Relaxed structures: MgB2

In MgB2, one B atom in 48 was replaced by F, S or Br. All runs used one cell of 72 atoms, in which the atoms and the lattice relaxed.

MgB2 (P6/mmm), relaxed in r2SCAN+SOC:
{"group": "P6/mmm", "cell": {"a": 3.071, "c": 3.504}, "sites": [["B", "2d", "1/3", "2/3", 0.5], ["Mg", "1a", 0, 0, 0]]}

MgB2 (P6/mmm), relaxed in HISS:
{"group": "P6/mmm", "cell": {"a": 3.065, "c": 3.485}, "sites": [["B", "2d", "1/3", "2/3", 0.5], ["Mg", "1a", 0, 0, 0]]}

S substituting for B in MgB2 (P6/mmm), 1 in 48, relaxed in r2SCAN:
{"group": "R32", "cell": {"a": 10.673, "c": 21.159}, "sites": [["B", "3b", 0, 0, 0.5], ["B", "6c", 0, 0, 0.165], ["B", "6c", 0, 0, 0.3329], ["B", "9d", 0, 0.1825, 0], ["B", "9d", 0, 0.5003, 0], ["B", "9d", 0, 0.6673, 0], ["B", "9e", 0, 0.1661, 0.5], ["B", "9e", 0, 0.5001, 0.5], ["B", "9e", 0, 0.6676, 0.5], ["B", "18f", 0.0002, 0.1669, 0.1658], ["B", "18f", 0.0005, 0.501, 0.3334], ["B", "18f", 0.0008, 0.1672, 0.3331], ["B", "18f", 0.001, 0.5002, 0.1667], ["Mg", "18f", 0.0001, 0.336, 0.0846], ["Mg", "18f", 0.0001, 0.8252, 0.0877], ["Mg", "18f", 0.0008, 0.8348, 0.4162], ["Mg", "18f", 0.0009, 0.8346, 0.2503], ["S", "3a", 0, 0, 0]]}

S substituting for B in MgB2 (P6/mmm), 1 in 48, relaxed in PBEsol:
{"group": "R32", "cell": {"a": 10.653, "c": 21.085}, "sites": [["B", "3a", 0, 0, 0], ["B", "6c", 0, 0, 0.1671], ["B", "6c", 0, 0, 0.3351], ["B", "9d", 0, 0.166, 0], ["B", "9d", 0, 0.5001, 0], ["B", "9d", 0, 0.6676, 0], ["B", "9e", 0, 0.1813, 0.5], ["B", "9e", 0, 0.5001, 0.5], ["B", "9e", 0, 0.667, 0.5], ["B", "18f", 0.0002, 0.167, 0.6658], ["B", "18f", 0.0005, 0.5013, 0.8334], ["B", "18f", 0.0006, 0.1672, 0.833], ["B", "18f", 0.001, 0.5002, 0.6667], ["Mg", "18f", 0.0001, 0.825, 0.5876], ["Mg", "18f", 0.0001, 0.3358, 0.5844], ["Mg", "18f", 0.0008, 0.8348, 0.9162], ["Mg", "18f", 0.0009, 0.8346, 0.7502], ["S", "3b", 0, 0, 0.5]]}

S substituting for B in MgB2 (P6/mmm), 1 in 48, relaxed in r2SCAN+SOC:
{"group": "R32", "cell": {"a": 10.672, "c": 21.163}, "sites": [["B", "3b", 0, 0, 0.5], ["B", "6c", 0, 0, 0.165], ["B", "6c", 0, 0, 0.3329], ["B", "9d", 0, 0.1825, 0], ["B", "9d", 0, 0.5003, 0], ["B", "9d", 0, 0.6673, 0], ["B", "9e", 0, 0.1661, 0.5], ["B", "9e", 0, 0.5001, 0.5], ["B", "9e", 0, 0.6675, 0.5], ["B", "18f", 0.0002, 0.167, 0.1658], ["B", "18f", 0.0005, 0.5011, 0.3334], ["B", "18f", 0.0008, 0.1672, 0.3331], ["B", "18f", 0.001, 0.5002, 0.1667], ["Mg", "18f", 0.0001, 0.336, 0.0845], ["Mg", "18f", 0.0001, 0.8252, 0.0877], ["Mg", "18f", 0.0008, 0.8348, 0.4162], ["Mg", "18f", 0.0009, 0.8346, 0.2503], ["S", "3a", 0, 0, 0]]}

S substituting for B in MgB2 (P6/mmm), 1 in 48, relaxed in HISS:
{"group": "R32", "cell": {"a": 10.649, "c": 21.058}, "sites": [["B", "3b", 0, 0, 0.5], ["B", "6c", 0, 0, 0.1648], ["B", "6c", 0, 0, 0.3329], ["B", "9d", 0, 0.1821, 0], ["B", "9d", 0, 0.5006, 0], ["B", "9d", 0, 0.6679, 0], ["B", "9e", 0, 0.166, 0.5], ["B", "9e", 0, 0.5001, 0.5], ["B", "9e", 0, 0.6677, 0.5], ["B", "18f", 0.0001, 0.5006, 0.3335], ["B", "18f", 0.0002, 0.1669, 0.1656], ["B", "18f", 0.0009, 0.1673, 0.333], ["B", "18f", 0.001, 0.5002, 0.1668], ["Mg", "18f", 0.0002, 0.3362, 0.0849], ["Mg", "18f", 0.0002, 0.8252, 0.0884], ["Mg", "18f", 0.0007, 0.8348, 0.4165], ["Mg", "18f", 0.0009, 0.8345, 0.25], ["S", "3a", 0, 0, 0]]}

S substituting for B in MgB2 (P6/mmm), 1 in 48, relaxed in HSE06:
{"group": "R32", "cell": {"a": 10.675, "c": 21.098}, "sites": [["B", "3a", 0, 0, 0], ["B", "6c", 0, 0, 0.1671], ["B", "6c", 0, 0, 0.3352], ["B", "9d", 0, 0.166, 0], ["B", "9d", 0, 0.5001, 0], ["B", "9d", 0, 0.6677, 0], ["B", "9e", 0, 0.182, 0.5], ["B", "9e", 0, 0.5004, 0.5], ["B", "9e", 0, 0.6677, 0.5], ["B", "18f", 0.0001, 0.5008, 0.8335], ["B", "18f", 0.0002, 0.167, 0.6657], ["B", "18f", 0.0008, 0.1673, 0.833], ["B", "18f", 0.0011, 0.5002, 0.6667], ["Mg", "18f", 0.0002, 0.3362, 0.5847], ["Mg", "18f", 0.0003, 0.8251, 0.588], ["Mg", "18f", 0.0008, 0.8348, 0.9163], ["Mg", "18f", 0.0009, 0.8345, 0.7502], ["S", "3b", 0, 0, 0.5]]}

Br substituting for B in MgB2 (P6/mmm), 1 in 48, relaxed in r2SCAN:
{"group": "R32", "cell": {"a": 10.737, "c": 21.256}, "sites": [["B", "3a", 0, 0, 0], ["B", "6c", 0, 0, 0.1673], ["B", "6c", 0, 0, 0.3362], ["B", "9d", 0, 0.1654, 0], ["B", "9d", 0, 0.5002, 0], ["B", "9d", 0, 0.6682, 0], ["B", "9e", 0, 0.2072, 0.5], ["B", "9e", 0, 0.5018, 0.5], ["B", "9e", 0, 0.668, 0.5], ["B", "18f", 0.0002, 0.1666, 0.665], ["B", "18f", 0.0014, 0.5009, 0.667], ["B", "18f", 0.0034, 0.1672, 0.8329], ["B", "18f", 0.0041, 0.5021, 0.8335], ["Br", "3b", 0, 0, 0.5], ["Mg", "18f", 0.0001, 0.3396, 0.4129], ["Mg", "18f", 0.0001, 0.8212, 0.5888], ["Mg", "18f", 0.0009, 0.8354, 0.9162], ["Mg", "18f", 0.001, 0.8353, 0.7499]]}

Br substituting for B in MgB2 (P6/mmm), 1 in 48, relaxed in PBEsol:
{"group": "R32", "cell": {"a": 10.713, "c": 21.175}, "sites": [["B", "3a", 0, 0, 0], ["B", "6c", 0, 0, 0.1674], ["B", "6c", 0, 0, 0.3363], ["B", "9d", 0, 0.1654, 0], ["B", "9d", 0, 0.5001, 0], ["B", "9d", 0, 0.6683, 0], ["B", "9e", 0, 0.2046, 0.5], ["B", "9e", 0, 0.5013, 0.5], ["B", "9e", 0, 0.6674, 0.5], ["B", "18f", 0.0002, 0.1667, 0.665], ["B", "18f", 0.0014, 0.5008, 0.667], ["B", "18f", 0.0029, 0.1671, 0.8329], ["B", "18f", 0.0039, 0.5027, 0.8335], ["Br", "3b", 0, 0, 0.5], ["Mg", "18f", 0.0001, 0.8209, 0.5886], ["Mg", "18f", 0.0001, 0.3392, 0.4133], ["Mg", "18f", 0.001, 0.8355, 0.9162], ["Mg", "18f", 0.0011, 0.8354, 0.7498]]}

Br substituting for B in MgB2 (P6/mmm), 1 in 48, relaxed in r2SCAN+SOC:
{"group": "R32", "cell": {"a": 10.737, "c": 21.255}, "sites": [["B", "3a", 0, 0, 0], ["B", "6c", 0, 0, 0.1674], ["B", "6c", 0, 0, 0.3362], ["B", "9d", 0, 0.1654, 0], ["B", "9d", 0, 0.5002, 0], ["B", "9d", 0, 0.6682, 0], ["B", "9e", 0, 0.2072, 0.5], ["B", "9e", 0, 0.5018, 0.5], ["B", "9e", 0, 0.668, 0.5], ["B", "18f", 0.0002, 0.1666, 0.665], ["B", "18f", 0.0014, 0.5009, 0.667], ["B", "18f", 0.0034, 0.1672, 0.8329], ["B", "18f", 0.004, 0.5021, 0.8335], ["Br", "3b", 0, 0, 0.5], ["Mg", "18f", 0.0001, 0.3396, 0.4129], ["Mg", "18f", 0.0001, 0.8212, 0.5888], ["Mg", "18f", 0.0009, 0.8354, 0.9161], ["Mg", "18f", 0.001, 0.8353, 0.7499]]}

Br substituting for B in MgB2 (P6/mmm), 1 in 48, relaxed in HISS:
{"group": "R32", "cell": {"a": 10.705, "c": 21.196}, "sites": [["B", "3b", 0, 0, 0.5], ["B", "6c", 0, 0, 0.1635], ["B", "6c", 0, 0, 0.3326], ["B", "9d", 0, 0.2083, 0], ["B", "9d", 0, 0.502, 0], ["B", "9d", 0, 0.6686, 0], ["B", "9e", 0, 0.1653, 0.5], ["B", "9e", 0, 0.5003, 0.5], ["B", "9e", 0, 0.6682, 0.5], ["B", "18f", 0.0003, 0.1666, 0.1648], ["B", "18f", 0.0015, 0.5009, 0.1671], ["B", "18f", 0.0036, 0.1671, 0.3328], ["B", "18f", 0.0042, 0.5019, 0.3335], ["Br", "3a", 0, 0, 0], ["Mg", "18f", 0, 0.3399, 0.9122], ["Mg", "18f", 0.0003, 0.8215, 0.0894], ["Mg", "18f", 0.0008, 0.8355, 0.4166], ["Mg", "18f", 0.001, 0.8352, 0.2495]]}

Br substituting for B in MgB2 (P6/mmm), 1 in 48, relaxed in HSE06:
{"group": "R32", "cell": {"a": 10.736, "c": 21.213}, "sites": [["B", "3a", 0, 0, 0], ["B", "6c", 0, 0, 0.1674], ["B", "6c", 0, 0, 0.3365], ["B", "9d", 0, 0.1653, 0], ["B", "9d", 0, 0.5003, 0], ["B", "9d", 0, 0.6682, 0], ["B", "9e", 0, 0.2079, 0.5], ["B", "9e", 0, 0.5019, 0.5], ["B", "9e", 0, 0.6683, 0.5], ["B", "18f", 0.0002, 0.1666, 0.6648], ["B", "18f", 0.0015, 0.5009, 0.667], ["B", "18f", 0.0035, 0.1671, 0.8328], ["B", "18f", 0.004, 0.502, 0.8335], ["Br", "3b", 0, 0, 0.5], ["Mg", "18f", 0, 0.3398, 0.4125], ["Mg", "18f", 0.0003, 0.8214, 0.5891], ["Mg", "18f", 0.0008, 0.8355, 0.9165], ["Mg", "18f", 0.001, 0.8353, 0.7496]]}
